Relaxed structures: Zr3Si5C8

In Zr3Si5C8, one Si atom in 10 (site 4 of 4) was replaced by Al, P or Sb. All runs used one cell of 32 atoms, in which the atoms and the lattice relaxed.

Al substituting for Si (site 4 of 4) in Zr3Si5C8 (P-4), 1 in 10, relaxed in LDA (GPAW):
{"group": "I-4", "cell": {"a": 7.157, "c": 14.332}, "sites": [["Al", "2a", 0, 0, 0], ["C", "8g", 0.0158, 0.2251, 0.3145], ["C", "8g", 0.0173, 0.2304, 0.8196], ["C", "8g", 0.0358, 0.7346, 0.0521], ["C", "8g", 0.0449, 0.7492, 0.5457], ["Si", "2b", 0, 0, 0.5], ["Si", "4e", 0, 0, 0.2467], ["Si", "4f", 0, 0.5, 0.0002], ["Si", "8g", 0.2462, 0.2508, 0.3755], ["Zr", "2c", 0, 0.5, 0.25], ["Zr", "2d", 0, 0.5, 0.75], ["Zr", "8g", 0.2465, 0.7516, 0.3988]]}

P substituting for Si (site 4 of 4) in Zr3Si5C8 (P-4), 1 in 10, relaxed in LDA (GPAW):
{"group": "I-4", "cell": {"a": 6.529, "c": 17.989}, "sites": [["C", "8g", 0.0182, 0.2276, 0.8151], ["C", "8g", 0.0241, 0.2298, 0.3162], ["C", "8g", 0.0272, 0.7467, 0.5547], ["C", "8g", 0.0288, 0.7579, 0.0528], ["P", "2a", 0, 0, 0], ["Si", "2b", 0, 0, 0.5], ["Si", "4e", 0, 0, 0.2508], ["Si", "4f", 0, 0.5, 0.5013], ["Si", "8g", 0.2454, 0.2511, 0.8789], ["Zr", "2c", 0, 0.5, 0.25], ["Zr", "2d", 0, 0.5, 0.75], ["Zr", "8g", 0.2482, 0.7496, 0.3813]]}

P substituting for Si (site 4 of 4) in Zr3Si5C8 (P-4), 1 in 10, relaxed in r2SCAN (VASP):
{"group": "I-4", "cell": {"a": 6.595, "c": 18.154}, "sites": [["C", "8g", 0.0204, 0.2265, 0.8152], ["C", "8g", 0.0251, 0.2288, 0.3164], ["C", "8g", 0.0283, 0.7461, 0.5546], ["C", "8g", 0.03, 0.757, 0.0527], ["P", "2a", 0, 0, 0], ["Si", "2b", 0, 0, 0.5], ["Si", "4e", 0, 0, 0.2507], ["Si", "4f", 0, 0.5, 0.5016], ["Si", "8g", 0.2457, 0.2513, 0.879], ["Zr", "2c", 0, 0.5, 0.25], ["Zr", "2d", 0, 0.5, 0.75], ["Zr", "8g", 0.2488, 0.7494, 0.3817]]}

Sb substituting for Si (site 4 of 4) in Zr3Si5C8 (P-4), 1 in 10, relaxed in LDA (GPAW) (doubtful):
{"group": "I-4", "cell": {"a": 6.638, "c": 17.934}, "sites": [["C", "8g", 0.0196, 0.2305, 0.8165], ["C", "8g", 0.0255, 0.2245, 0.3118], ["C", "8g", 0.0262, 0.7271, 0.062], ["C", "8g", 0.0273, 0.7467, 0.5549], ["Sb", "2a", 0, 0, 0], ["Si", "2b", 0, 0, 0.5], ["Si", "4e", 0, 0, 0.2468], ["Si", "4f", 0, 0.5, 0.5004], ["Si", "8g", 0.2438, 0.7519, 0.6238], ["Zr", "2c", 0, 0.5, 0.25], ["Zr", "2d", 0, 0.5, 0.75], ["Zr", "8g", 0.2422, 0.7571, 0.3774]]}

Sb substituting for Si (site 4 of 4) in Zr3Si5C8 (P-4), 1 in 10, relaxed in r2SCAN (VASP):
{"group": "I-4", "cell": {"a": 6.707, "c": 18.118}, "sites": [["C", "8g", 0.0214, 0.2292, 0.8166], ["C", "8g", 0.0266, 0.2233, 0.3119], ["C", "8g", 0.0277, 0.7247, 0.0621], ["C", "8g", 0.0288, 0.7461, 0.5548], ["Sb", "2a", 0, 0, 0], ["Si", "2b", 0, 0, 0.5], ["Si", "4e", 0, 0, 0.2469], ["Si", "4f", 0, 0.5, 0.5003], ["Si", "8g", 0.2441, 0.7522, 0.6238], ["Zr", "2c", 0, 0.5, 0.25], ["Zr", "2d", 0, 0.5, 0.75], ["Zr", "8g", 0.2424, 0.7571, 0.3779]]}
